Relaxed structures: InVO4

The atoms and the lattice relaxed at zero pressure.

InVO4 (Cmcm), spin-polarized, relaxed in PBE+U (VASP):
{"group": "Cmcm", "cell": {"a": 5.832, "b": 8.73, "c": 6.748}, "sites": [["In", "4a", 0, 0, 0], ["O", "8f", 0, 0.2449, 0.0457], ["O", "8g", 0.2422, 0.0275, 0.75], ["V", "4c", 0, 0.3573, 0.25]]}
